Relaxed structures: TiReSi

Films of TiReSi with (10-10) faces were cut to different thicknesses. Each has the bulk's composition, and bare surfaces. Indices refer to the conventional cell of the ordered crystal (P-62m). The in-plane lattice was held at the bulk's, and all atoms relaxed.

The (10-10) surface of TiReSi (P-62m), 7.9 Å film, relaxed in PBE:
12
Lattice="6.811 0 0 0 3.243 0 0 0 18.8985" pbc="T T F"
Si 3.472 1.622 6.37
Re 5.294 0 6.643
Ti 0.603 1.622 6.774
Re 2.46 0 7.94
Si 6.772 0 8.623
Ti 4.759 1.622 8.8
Ti 1.354 1.622 10.098
Si 3.367 0 10.276
Re 5.865 0 10.959
Ti 4.008 1.622 12.125
Re 1.889 0 12.255
Si 0.066 1.622 12.528

The (10-10) surface of TiReSi (P-62m), 13.8 Å film, relaxed in PBE:
21
Lattice="6.811 0 0 0 3.243 0 0 0 24.7971" pbc="T T F"
Si 3.478 1.622 6.394
Re 5.3 0 6.616
Ti 0.614 1.622 6.729
Re 2.473 0 7.962
Si 6.783 0 8.565
Ti 4.74 1.622 8.817
Ti 1.387 1.622 10.041
Si 3.399 0 10.4
Re 5.9 0 10.864
Re 1.777 0 12.399
Ti 4.049 1.622 12.399
Si 6.8 1.622 12.399
Re 5.9 0 13.933
Si 3.399 0 14.397
Ti 1.387 1.622 14.756
Ti 4.74 1.622 15.98
Si 6.783 0 16.232
Re 2.473 0 16.835
Ti 0.614 1.622 18.068
Re 5.3 0 18.181
Si 3.478 1.622 18.403

The (10-10) surface of TiReSi (P-62m), 19.7 Å film, relaxed in PBE:
30
Lattice="6.811 0 0 0 3.243 0 0 0 30.6956" pbc="T T F"
Si 3.482 1.622 6.396
Re 5.304 0 6.616
Ti 0.615 1.622 6.729
Re 2.477 0 7.962
Si 6.787 0 8.567
Ti 4.746 1.622 8.817
Ti 1.388 1.622 10.044
Si 3.403 0 10.393
Re 5.906 0 10.871
Re 1.78 0 12.386
Ti 4.056 1.622 12.382
Si 6.803 1.622 12.41
Re 5.907 0 13.955
Si 3.396 0 14.355
Ti 1.365 1.622 14.779
Ti 4.77 1.622 15.916
Si 6.802 0 16.34
Re 2.502 0 16.741
Re 5.185 0 18.31
Ti 0.651 1.622 18.313
Si 3.398 1.622 18.285
Re 2.501 0 19.825
Si 6.809 0 20.303
Ti 4.794 1.622 20.651
Ti 1.34 1.622 21.879
Si 3.382 0 22.129
Re 5.882 0 22.733
Ti 4.02 1.622 23.967
Re 1.899 0 24.079
Si 0.076 1.622 24.3
